Relaxed structures: GeSi7

One point defect at a time was put into GeSi7: Si vacancy (site 1 of 5); Si vacancy (site 3 of 5); Si interstitial. The perfect cell has 32 atoms. Its lattice was held, and the atoms relaxed.

GeSi7 (Amm2), relaxed in PBE (GPAW):
{"group": "Amm2", "cell": {"a": 3.897, "b": 7.791, "c": 11.01}, "sites": [["Ge", "2a", 0, 0, 0.375], ["Si", "2a", 0, 0, 0.875], ["Si", "2b", 0.5, 0, 0.2467], ["Si", "2b", 0.5, 0, 0.7502], ["Si", "4d", 0, 0.2466, 0.0016], ["Si", "4e", 0.5, 0.25, 0.125]]}

A neutral Si vacancy (site 1 of 5) in GeSi7 (Amm2), 32-atom cell, relaxed in PBE (GPAW):
31
Lattice="-7.793 0 0 3.8965 -7.791 0 0 0 11.0098" pbc="T T T"
Si -3.897 -1.91 0.002
Si -3.897 -7.782 1.392
Si 0 -7.777 1.38
Ge -3.897 -3.879 1.403
Ge 0 -3.899 1.377
Si -1.94 -7.781 2.778
Si 1.94 -7.781 2.778
Si -5.852 -3.856 2.836
Si -1.941 -3.856 2.836
Si -1.952 -5.827 4.147
Si 1.952 -5.827 4.147
Si -5.821 -1.911 4.198
Si -1.972 -1.911 4.198
Si -3.897 -5.921 5.504
Si 0 -5.73 5.497
Si -3.897 -1.97 5.538
Ge 0 -0.347 6.677
Ge 0 -7.748 6.914
Si -3.897 -3.945 6.892
Si 0 -3.743 6.851
Si -1.936 -3.875 8.238
Si 1.936 -3.875 8.238
Si -5.906 -0.035 8.229
Si -1.887 -0.035 8.229
Si -1.965 -5.861 9.593
Si 1.965 -5.861 9.593
Si -5.835 -1.939 9.641
Si -1.958 -1.939 9.641
Si 0 -5.882 10.949
Si -3.897 -5.856 10.986
Si 0 -1.914 10.998

A neutral Si vacancy (site 3 of 5) in GeSi7 (Amm2), 32-atom cell, relaxed in PBE (GPAW):
31
Lattice="-7.793 0 0 3.8965 -7.791 0 0 0 11.0098" pbc="T T T"
Si -3.896 -0.063 1.311
Si 0 -0.063 1.311
Ge -4.093 -3.959 1.548
Ge 0.197 -3.959 1.548
Si -1.948 -3.958 2.715
Si -5.845 -0.088 2.682
Si -1.948 -0.037 2.682
Si 1.948 -5.8 3.961
Si -5.845 -2.112 3.965
Si -1.948 -5.909 4.079
Si -1.948 -2.007 4.079
Si -3.928 -5.852 5.384
Si 0.032 -5.852 5.384
Si -3.927 -2.064 5.385
Si 0.03 -2.064 5.385
Si -3.899 -3.959 6.826
Si 0.002 -3.959 6.826
Ge -3.896 -0.062 6.807
Ge 0 -0.062 6.807
Si -1.948 -3.959 8.207
Si 1.948 -3.958 8.207
Si -1.948 -0.096 8.25
Si -5.845 -0.03 8.249
Si -1.948 -5.868 9.636
Si 1.948 -5.91 9.593
Si -5.845 -2.007 9.593
Si -1.948 -2.049 9.636
Si -3.92 -5.881 10.998
Si 0.023 -5.881 10.998
Si -3.92 -2.037 10.998
Si 0.024 -2.037 10.998

A neutral Si interstitial in GeSi7 (Amm2), 32-atom cell, relaxed in PBE (GPAW):
33
Lattice="-7.793 0 0 3.8965 -7.791 0 0 0 11.0098" pbc="T T T"
Si -3.904 -5.872 0
Si 0.007 -5.872 0
Si -3.916 -1.917 0.01
Si 0.019 -1.917 0.01
Ge -3.888 -3.9 1.383
Ge -0.008 -3.9 1.383
Si -7.775 -0.003 1.384
Si -3.915 -0.003 1.384
Si -1.948 -0.061 2.701
Si -5.845 -3.871 2.76
Si -1.948 -3.9 2.8
Si -5.845 -0.009 2.771
Si 1.948 -5.869 3.99
Si -1.948 -5.843 4.136
Si -5.845 -1.962 4.136
Si -1.948 -1.963 4.127
Si -3.997 -5.824 5.43
Si 0.101 -5.824 5.43
Si -3.891 -2.01 5.464
Si -0.005 -2.01 5.464
Si -1.948 -5.734 6.781
Si -3.913 -3.893 6.885
Si 0.017 -3.893 6.885
Ge -3.853 -0.047 6.874
Ge -0.044 -0.047 6.874
Si 1.948 -7.769 8.334
Si 1.948 -3.902 8.272
Si -1.948 -3.807 8.337
Si -5.845 -0.01 8.307
Si -1.948 -5.831 9.671
Si 1.948 -5.83 9.655
Si -5.845 -1.978 9.661
Si -1.948 -1.867 9.722
